Relaxed structures: RbCuCl3

One point defect at a time was put into RbCuCl3: Cl vacancy (6-fold site); Rb vacancy. The perfect cell has 40 atoms. Its lattice was held, and the atoms relaxed.

RbCuCl3 (I4/mmm), relaxed in r2SCAN+D4:
{"group": "I4/mmm", "cell": {"a": 6.829, "c": 10.048}, "sites": [["Cl", "4e", 0, 0, 0.22], ["Cl", "8h", 0.2342, 0.2342, 0.5], ["Cu", "2a", 0, 0, 0], ["Cu", "2b", 0, 0, 0.5], ["Rb", "4d", 0, 0.5, 0.25]]}

A neutral Cl vacancy (6-fold site) in RbCuCl3 (I4/mmm), 40-atom cell, spin-polarized, relaxed in r2SCAN:
{"group": "Imm2", "cell": {"a": 9.709, "b": 20.552, "c": 9.709}, "sites": [["Cl", "2a", 0, 0, 0.2543], ["Cl", "2b", 0, 0.5, 0.2561], ["Cl", "2b", 0, 0.5, 0.7447], ["Cl", "4c", 0.2154, 0, 0.539], ["Cl", "4c", 0.2296, 0.5, 0.4971], ["Cl", "4d", 0, 0.1054, 0.974], ["Cl", "4d", 0, 0.1413, 0.505], ["Cl", "4d", 0, 0.2454, 0.234], ["Cl", "4d", 0, 0.2516, 0.7642], ["Cl", "4d", 0, 0.3571, 0.4993], ["Cl", "4d", 0, 0.3922, 0.9984], ["Cl", "8e", 0.2328, 0.2501, 0.9988], ["Cu", "2a", 0, 0, 0.012], ["Cu", "2a", 0, 0, 0.4876], ["Cu", "2b", 0, 0.5, 0.0006], ["Cu", "2b", 0, 0.5, 0.4982], ["Cu", "4d", 0, 0.2491, 0.503], ["Cu", "4d", 0, 0.2492, 0.9989], ["Rb", "8e", 0.2413, 0.3698, 0.2496], ["Rb", "8e", 0.25, 0.3756, 0.7484]]}

A neutral Cl vacancy (6-fold site) in RbCuCl3 (I4/mmm), 40-atom cell, spin-polarized, relaxed in PBEsol:
{"group": "Imm2", "cell": {"a": 9.587, "b": 20.249, "c": 9.587}, "sites": [["Cl", "2a", 0, 0, 0.2544], ["Cl", "2b", 0, 0.5, 0.2598], ["Cl", "2b", 0, 0.5, 0.7396], ["Cl", "4c", 0.2186, 0, 0.535], ["Cl", "4c", 0.2321, 0.5, 0.4958], ["Cl", "4d", 0, 0.106, 0.9736], ["Cl", "4d", 0, 0.1396, 0.5054], ["Cl", "4d", 0, 0.2453, 0.2339], ["Cl", "4d", 0, 0.2512, 0.7655], ["Cl", "4d", 0, 0.3574, 0.5], ["Cl", "4d", 0, 0.3918, 0.9983], ["Cl", "8e", 0.2334, 0.2504, 0.9993], ["Cu", "2a", 0, 0, 0.0108], ["Cu", "2a", 0, 0, 0.4901], ["Cu", "2b", 0, 0.5, 0.0018], ["Cu", "2b", 0, 0.5, 0.4984], ["Cu", "4d", 0, 0.2485, 0.5032], ["Cu", "4d", 0, 0.2497, 0.9995], ["Rb", "8e", 0.241, 0.3705, 0.2495], ["Rb", "8e", 0.25, 0.3766, 0.749]]}

A neutral Cl vacancy (6-fold site) in RbCuCl3 (I4/mmm), 40-atom cell, spin-polarized, relaxed in r2SCAN+D4:
{"group": "Imm2", "cell": {"a": 9.658, "b": 20.097, "c": 9.658}, "sites": [["Cl", "2a", 0, 0, 0.2532], ["Cl", "2b", 0, 0.5, 0.2541], ["Cl", "2b", 0, 0.5, 0.7461], ["Cl", "4c", 0.2179, 0, 0.5354], ["Cl", "4c", 0.2317, 0.5, 0.496], ["Cl", "4d", 0, 0.1075, 0.9728], ["Cl", "4d", 0, 0.1386, 0.5069], ["Cl", "4d", 0, 0.2448, 0.2369], ["Cl", "4d", 0, 0.252, 0.7624], ["Cl", "4d", 0, 0.3597, 0.4993], ["Cl", "4d", 0, 0.3897, 0.9987], ["Cl", "8e", 0.2339, 0.25, 0.9995], ["Cu", "2a", 0, 0, 0.0102], ["Cu", "2a", 0, 0, 0.4882], ["Cu", "2b", 0, 0.5, 0.0005], ["Cu", "2b", 0, 0.5, 0.4977], ["Cu", "4d", 0, 0.2491, 0.5034], ["Cu", "4d", 0, 0.2492, 0.9994], ["Rb", "8e", 0.2411, 0.3699, 0.2498], ["Rb", "8e", 0.25, 0.3759, 0.7493]]}

A neutral Rb vacancy in RbCuCl3 (I4/mmm), 40-atom cell, spin-polarized, relaxed in r2SCAN:
{"group": "I-42m", "cell": {"a": 9.709, "c": 20.552}, "sites": [["Cl", "8i", 0.2495, 0.2495, 0.9825], ["Cl", "8i", 0.2495, 0.2495, 0.2692], ["Cl", "16j", 0.018, 0.2509, 0.6271], ["Cl", "16j", 0.0194, 0.2504, 0.1244], ["Cu", "8i", 0.244, 0.244, 0.3762], ["Cu", "8i", 0.249, 0.249, 0.6234], ["Rb", "2a", 0, 0, 0], ["Rb", "4c", 0, 0.5, 0], ["Rb", "4d", 0, 0.5, 0.25], ["Rb", "4e", 0, 0, 0.2506]]}

A neutral Rb vacancy in RbCuCl3 (I4/mmm), 40-atom cell, spin-polarized, relaxed in PBEsol:
{"group": "I-42m", "cell": {"a": 9.587, "c": 20.249}, "sites": [["Cl", "8i", 0.2491, 0.2491, 0.9842], ["Cl", "8i", 0.2496, 0.2496, 0.2681], ["Cl", "16j", 0.0162, 0.2514, 0.6268], ["Cl", "16j", 0.0169, 0.25, 0.1243], ["Cu", "8i", 0.2457, 0.2457, 0.3764], ["Cu", "8i", 0.2492, 0.2492, 0.6225], ["Rb", "2a", 0, 0, 0], ["Rb", "4c", 0, 0.5, 0], ["Rb", "4d", 0, 0.5, 0.25], ["Rb", "4e", 0, 0, 0.2514]]}

A neutral Rb vacancy in RbCuCl3 (I4/mmm), 40-atom cell, spin-polarized, relaxed in r2SCAN+D4:
{"group": "I-42m", "cell": {"a": 9.658, "c": 20.097}, "sites": [["Cl", "8i", 0.2494, 0.2494, 0.2667], ["Cl", "8i", 0.2495, 0.2495, 0.985], ["Cl", "16j", 0.0163, 0.2506, 0.6262], ["Cl", "16j", 0.0174, 0.2503, 0.1247], ["Cu", "8i", 0.2445, 0.2445, 0.3762], ["Cu", "8i", 0.249, 0.249, 0.623], ["Rb", "2a", 0, 0, 0], ["Rb", "4c", 0, 0.5, 0], ["Rb", "4d", 0, 0.5, 0.25], ["Rb", "4e", 0, 0, 0.2509]]}
